Relaxed structures: IrGe

In IrGe, a fraction x of the Ge atoms was replaced by Pb. Every composition used one cell of 8 atoms with 4 of these sites, and the atoms and the lattice relaxed.

IrGe (Pnma), relaxed in LDA (VASP):
{"group": "Pnma", "cell": {"a": 5.538, "b": 3.559, "c": 6.232}, "sites": [["Ge", "4c", 0.1922, 0.25, 0.4208], ["Ir", "4c", 0.0048, 0.25, 0.7933]]}

Ir4PbGe3 (Pm), relaxed in PBEsol (GPAW):
{"group": "Pm", "cell": {"a": 5.578, "b": 3.716, "c": 6.517, "beta": 91.86}, "sites": [["Ge", "1a", 0.2775, 0, 0.0921], ["Ge", "1a", 0.7941, 0, 0.4104], ["Ge", "1b", 0.2094, 0.5, 0.5897], ["Ir", "1a", 0.0173, 0, 0.7692], ["Ir", "1a", 0.4982, 0, 0.6753], ["Ir", "1b", 0.0077, 0.5, 0.2464], ["Ir", "1b", 0.4933, 0.5, 0.2957], ["Pb", "1b", 0.7024, 0.5, 0.9211]]}

Ir2PbGe (Pmc21), relaxed in PBEsol (GPAW):
{"group": "Pmc2_1", "cell": {"a": 3.777, "b": 6.792, "c": 5.665}, "sites": [["Ge", "2a", 0, 0.3666, 0.2166], ["Ir", "2a", 0, 0.0855, 0.4682], ["Ir", "2b", 0.5, 0.4746, 0.5063], ["Pb", "2b", 0.5, 0.1592, 0.809]]}

Ir2PbGe (Pmc21), relaxed in LDA (VASP):
{"group": "Pmc2_1", "cell": {"a": 3.784, "b": 6.801, "c": 5.619}, "sites": [["Ge", "2a", 0, 0.3638, 0.2223], ["Ir", "2a", 0, 0.0768, 0.4668], ["Ir", "2b", 0.5, 0.4785, 0.508], ["Pb", "2b", 0.5, 0.1609, 0.8029]]}

Ir4Pb3Ge (Pmm2), relaxed in PBEsol (GPAW):
{"group": "Pmm2", "cell": {"a": 3.984, "b": 5.67, "c": 6.883}, "sites": [["Ge", "1c", 0.5, 0, 0.0915], ["Ir", "2g", 0, 0.237, 0.2299], ["Ir", "2h", 0.5, 0.2353, 0.7722], ["Pb", "1a", 0, 0, 0.5758], ["Pb", "1b", 0, 0.5, 0.9082], ["Pb", "1d", 0.5, 0.5, 0.4203]]}

IrPb (started in Cmcm), relaxed in PBEsol (GPAW):
{"group": "P6_3/mmc", "cell": {"a": 4.119, "c": 5.605}, "sites": [["Ir", "2a", 0, 0, 0], ["Pb", "2d", "1/3", "2/3", 0.75]]}
